Orthorhombic EuCo2Cd3 from first principles

The starting structure is that of CaCo2Ga3 (Cmcm), with Ca replaced by Eu, and Ga replaced by Cd.

Method
VASP relaxed the atoms and the lattice in PBE+U, with PBE PAW potentials (Co, Cd, Eu), a 520 eV cutoff, Gaussian smearing of 0.1 eV, U = 6 eV on Eu f and 4×4×5 k-points along the computed cell's own vectors. The spins are collinear and spin–orbit coupling is left out, so no moment has an orbital part. An atom's moment is the part within a sphere round it, so the atoms' moments needn't add up to the cell's. In a test, such moments on V to Ni lay typically 0.2 to 0.4 μB from measured ordered moments. In a test, a search of spin orders like the one below ended with antiparallel spins for three in four known antiferromagnets, and with parallel ones for seven in eight ferromagnets.

Computing times, on virtual CPUs of a shared Intel Xeon server
Method | k-points | Work | Runs | Total CPU time
PBE+U (VASP) | 4×4×5 | 1 cell of 12 atoms, relaxed | 6 | 6.9 h
A total includes any relaxation, mostly from another method's geometry, and further runs for band edges, spin states, other properties or references, whose cells and meshes can differ.

A machine-learned potential finds that the relaxed structure, once disturbed, distorts and gains about 9 meV per atom or more. The PBE+U formation energy is against the pure elements, each relaxed by the same method, and has no fitted corrections. In a test on known compounds, such values lay typically 0.05 eV per atom from measured enthalpies, and over 0.18 in one case of ten.

Structure
The crystal is orthorhombic, Cmcm (No. 63), with a = 10.259 Å, b = 9.188 Å, c = 5.365 Å. These and the sites are of the conventional cell, and the computed one has 12 atoms.

Element | Site | Position | Spin moment in PBE+U (μB)
Co | 8e | 0.2324, 0, 0 | −1.32
Cd | 4c | 0, 0.0291, 3/4 | 0.03
Cd | 8g | 0.3087, 0.2344, 1/4 | 0.03
Eu | 4c | 0, 0.3580, 1/4 | 6.79

Results
Net spin moment of the 12-atom cell: PBE+U gives 9.90 μB
Formation energy: PBE+U gives 0.082 eV/atom
Volume: PBE+U gives 21.07 Å³ per atom

In PBE+U the state given has antiparallel spins that don't cancel, and no gap or one of under 0.1 eV. Its spins started with sizes of 2.5 μB on Co and 7 μB on Eu. The crystal was first relaxed from a start with the spin of Eu opposed to those of the 3d metals, and two other patterns of signs were then tried at that geometry. The first state is the one given. The nearest other had parallel spins, with a net moment of 18.42 μB for this cell, and lay 20 meV per atom of Co or Eu above it. An order that wasn't tried may lie lower. The relaxation kept the symmetry of the atoms and their starting spins. Any distortions of under 0.02 Å were then averaged out.

As the formation energy is positive, the crystal is unstable against its elements in this method.